Relaxed structures: Ga6NAs4Sb

One point defect at a time was put into Ga6NAs4Sb: Ga vacancy (site 3 of 6); As vacancy (site 4 of 4); Ga interstitial. The perfect cell has 36 atoms. Its lattice was held, and the atoms relaxed.

Ga6NAs4Sb (Cm), relaxed in r2SCAN:
{"group": "Cm", "cell": {"a": 14.71, "b": 3.911, "c": 9.314, "beta": 105.84}, "sites": [["As", "2a", 0.0739, 0.5, 0.7677], ["As", "2a", 0.1809, 0, 0.4783], ["As", "2a", 0.3415, 0.5, 0.8313], ["As", "2a", 0.393, 0.5, 0.426], ["Ga", "2a", 0.0546, 0, 0.6015], ["Ga", "2a", 0.1392, 0, 0.2055], ["Ga", "2a", 0.2257, 0.5, 0.983], ["Ga", "2a", 0.2739, 0.5, 0.5652], ["Ga", "2a", 0.3644, 0, 0.2598], ["Ga", "2a", 0.4415, 0, 0.876], ["N", "2a", 0.2408, 0, 0.1021], ["Sb", "2a", 0.0186, 0.5, 0.1556]]}

Ga6NAs4Sb (Cm), relaxed in PBEsol:
{"group": "Cm", "cell": {"a": 14.71, "b": 3.884, "c": 9.3, "beta": 105.75}, "sites": [["As", "2a", 0.0756, 0.5, 0.7683], ["As", "2a", 0.1801, 0, 0.4767], ["As", "2a", 0.341, 0.5, 0.832], ["As", "2a", 0.3931, 0.5, 0.4268], ["Ga", "2a", 0.0544, 0, 0.6011], ["Ga", "2a", 0.1403, 0, 0.2052], ["Ga", "2a", 0.2262, 0.5, 0.9868], ["Ga", "2a", 0.274, 0.5, 0.5662], ["Ga", "2a", 0.3635, 0, 0.2597], ["Ga", "2a", 0.4419, 0, 0.8734], ["N", "2a", 0.2408, 0, 0.1011], ["Sb", "2a", 0.0171, 0.5, 0.1547]]}

A neutral Ga vacancy (site 3 of 6) in Ga6NAs4Sb (Cm), 36-atom cell, relaxed in r2SCAN:
35
Lattice="-2.5635 0 8.9542 7.3548 -5.8661 0.0178 7.3548 5.8661 0.0178" pbc="T T T"
N 10.501 -1.955 0.908
N 3.333 -0.052 0.968
N 10.688 2.008 0.985
Sb 7.331 -4.2 1.513
Sb 7.331 0.29 1.513
Ga 8.775 -1.955 1.85
Ga 1.62 -0.544 1.918
Ga 8.975 2.5 1.936
Ga 4.652 3.911 2.148
Ga 4.772 -3.928 2.359
Ga 4.772 0.017 2.359
As 4.741 -1.955 3.849
As 12.113 -0.061 3.808
As 4.759 2.017 3.79
As 8.752 -1.955 4.311
As 1.473 -0.049 4.398
As 8.828 2.004 4.416
Ga 2.64 2.01 5.034
Ga 9.994 -0.055 5.051
Ga 2.677 -1.955 5.213
Ga 6.619 -1.955 5.47
Ga -0.742 -0.059 5.473
Ga 6.613 2.015 5.49
As 6.442 -3.938 6.921
As 6.442 0.028 6.921
As 6.4 3.911 7.088
As 10.183 -0.005 7.527
As 2.828 1.96 7.509
As 2.986 -1.955 7.598
Ga 4.262 -3.967 7.979
Ga 4.262 0.056 7.979
Sb 4.081 3.911 8.809
Ga 0.864 -1.955 8.854
Ga 8.069 0.108 8.875
Ga 0.714 1.848 8.858

A neutral Ga vacancy (site 3 of 6) in Ga6NAs4Sb (Cm), 36-atom cell, relaxed in PBEsol:
35
Lattice="-2.5548 0 8.9423 7.3547 -5.8262 0.0249 7.3547 5.8262 0.0249" pbc="T T T"
N 10.512 -1.942 0.905
N 3.33 -0.049 0.962
N 10.685 1.991 0.987
Sb 7.326 -4.184 1.526
Sb 7.326 0.3 1.526
Ga 8.78 -1.942 1.833
Ga 1.617 -0.548 1.906
Ga 8.971 2.49 1.931
Ga 4.665 3.884 2.146
Ga 4.759 -3.9 2.356
Ga 4.759 0.016 2.356
As 4.735 -1.942 3.85
As 12.121 -0.064 3.817
As 4.766 2.006 3.792
As 8.743 -1.942 4.29
As 1.474 -0.043 4.382
As 8.828 1.985 4.407
Ga 2.646 2.006 5.035
Ga 10.001 -0.064 5.06
Ga 2.675 -1.942 5.218
Ga 6.618 -1.942 5.464
Ga -0.736 -0.061 5.466
Ga 6.619 2.003 5.491
As 6.46 -3.909 6.925
As 6.46 0.025 6.925
As 6.404 3.884 7.101
As 10.189 -0.022 7.535
As 2.835 1.964 7.51
As 2.994 -1.942 7.601
Ga 4.273 -3.951 7.97
Ga 4.273 0.067 7.97
Sb 4.125 3.884 8.839
Ga 0.872 -1.942 8.852
Ga 8.078 0.091 8.891
Ga 0.723 1.851 8.866

A neutral As vacancy (site 4 of 4) in Ga6NAs4Sb (Cm), 36-atom cell, relaxed in r2SCAN:
35
Lattice="-2.5635 0 8.9542 7.3548 -5.8661 0.0178 7.3548 5.8661 0.0178" pbc="T T T"
N 10.633 -1.955 0.898
N 3.29 -0.078 0.947
N 10.645 2.033 0.965
Sb 7.236 -3.97 1.446
Sb 7.236 0.059 1.446
Sb 7.194 3.911 1.447
Ga 8.832 -1.955 1.51
Ga 1.523 -0.045 1.869
Ga 8.878 2.001 1.887
Ga 4.64 3.911 2.323
Ga 4.658 -3.886 2.407
Ga 4.658 -0.024 2.407
As 4.89 -1.955 3.918
As 11.884 -0.045 3.871
As 4.53 2 3.853
As 1.409 0.004 4.31
As 8.764 1.951 4.328
Ga 2.686 -1.955 5.081
Ga 9.678 -0.194 5.071
Ga 2.323 2.149 5.053
Ga 7.185 -1.955 5.37
Ga -0.811 -0.038 5.388
Ga 6.544 1.993 5.405
As 6.549 -3.906 6.873
As 6.549 -0.005 6.873
As 6.469 3.911 6.934
As 10.257 0.006 7.445
As 2.902 1.95 7.427
As 2.9 -1.955 7.477
Ga 4.298 -3.886 7.82
Ga 4.298 -0.025 7.82
Ga 4.238 3.911 7.889
Ga 8.185 0.133 8.833
Ga 0.831 1.823 8.815
Ga 0.81 -1.955 8.861

A neutral As vacancy (site 4 of 4) in Ga6NAs4Sb (Cm), 36-atom cell, relaxed in PBEsol:
35
Lattice="-2.5548 0 8.9423 7.3547 -5.8262 0.0249 7.3547 5.8262 0.0249" pbc="T T T"
N 10.628 -1.942 0.912
N 3.3 -0.067 0.943
N 10.654 2.009 0.968
Sb 7.218 -3.96 1.436
Sb 7.218 0.076 1.436
Sb 7.198 3.884 1.466
Ga 8.826 -1.942 1.564
Ga 1.544 -0.04 1.87
Ga 8.899 1.982 1.895
Ga 4.643 3.884 2.332
Ga 4.655 -3.87 2.41
Ga 4.655 -0.014 2.41
As 4.902 -1.942 3.924
As 11.874 -0.047 3.898
As 4.52 1.989 3.873
As 1.427 0.037 4.302
As 8.782 1.905 4.327
Ga 2.288 2.231 5.04
Ga 2.687 -1.942 5.076
Ga 9.643 -0.289 5.065
Ga 7.164 -1.942 5.356
Ga -0.799 -0.039 5.365
Ga 6.556 1.981 5.39
As 6.577 -3.88 6.873
As 6.577 -0.004 6.873
As 6.497 3.884 6.936
As 10.258 -0.005 7.44
As 2.903 1.947 7.415
As 2.898 -1.942 7.472
Ga 4.312 -3.86 7.789
Ga 4.312 -0.024 7.789
Ga 4.264 3.884 7.887
Ga 0.845 1.843 8.831
Ga 0.819 -1.942 8.864
Ga 8.2 0.099 8.856

A neutral Ga interstitial in Ga6NAs4Sb (Cm), 36-atom cell, relaxed in r2SCAN:
37
Lattice="-2.5635 0 8.9542 7.3548 -5.8661 0.0178 7.3548 5.8661 0.0178" pbc="T T T"
Ga 3.05 0.963 0.411
N 10.64 -1.476 0.826
N 10.63 1.922 0.938
N 3.183 -0.713 1.216
Sb 7.146 0.006 1.341
Sb 7.113 3.809 1.294
Sb 7.458 -3.98 1.411
Ga 8.878 -1.834 1.734
Ga 8.822 1.925 1.851
Ga 1.379 -0.328 2.095
Ga 4.665 4.032 2.241
Ga 4.799 -3.953 2.303
Ga 4.732 -0.196 2.447
As 4.656 1.982 3.624
As 4.705 -2.059 3.889
As 12.128 0.01 3.858
As 8.812 -1.786 4.186
As 8.769 2.049 4.27
As 1.505 0.051 4.431
Ga 2.615 2.12 4.895
Ga 9.985 0.124 5.029
Ga 2.607 -1.951 5.151
Ga 6.645 -1.777 5.283
Ga 6.546 2.059 5.296
Ga -0.679 0.095 5.432
As 6.505 -3.681 6.741
As 6.435 0.147 6.831
As 6.564 3.974 6.879
As 2.953 2.224 7.246
As 10.296 0.203 7.406
As 2.895 -1.877 7.53
Ga 4.334 4.124 7.734
Ga 4.174 0.179 7.792
Ga 4.365 -3.763 7.863
Ga 8.242 -2.835 8.338
Ga 8.172 0.262 8.753
Ga 0.803 -2.214 8.86

A neutral Ga interstitial in Ga6NAs4Sb (Cm), 36-atom cell, relaxed in PBEsol:
37
Lattice="-2.5548 0 8.9423 7.3547 -5.8262 0.0249 7.3547 5.8262 0.0249" pbc="T T T"
Ga 2.943 0.994 0.451
N 10.646 -1.459 0.817
N 10.632 1.904 0.943
N 3.168 -0.714 1.218
Sb 7.09 3.748 1.281
Sb 7.478 -4.002 1.448
Sb 7.133 -0.014 1.366
Ga 8.889 -1.843 1.705
Ga 8.832 1.894 1.847
Ga 1.387 -0.408 2.135
Ga 4.65 4.003 2.233
Ga 4.798 -3.937 2.294
Ga 4.701 -0.21 2.438
As 4.653 1.962 3.609
As 4.701 -2.064 3.899
As 12.142 0.002 3.876
As 8.82 -1.754 4.157
As 8.767 2.057 4.26
As 1.524 0.057 4.451
Ga 2.621 2.131 4.889
Ga 9.991 0.143 5.029
Ga 2.619 -1.941 5.189
Ga 6.658 -1.745 5.257
Ga 6.543 2.045 5.276
Ga -0.665 0.099 5.431
As 6.525 -3.636 6.736
As 6.446 0.149 6.832
As 6.594 3.94 6.876
As 2.973 2.225 7.24
As 10.303 0.223 7.404
As 2.912 -1.858 7.565
Ga 4.36 4.124 7.713
Ga 4.191 0.194 7.802
Ga 4.398 -3.729 7.884
Ga 8.27 -2.804 8.316
Ga 8.18 0.269 8.736
Ga 0.809 -2.195 8.856
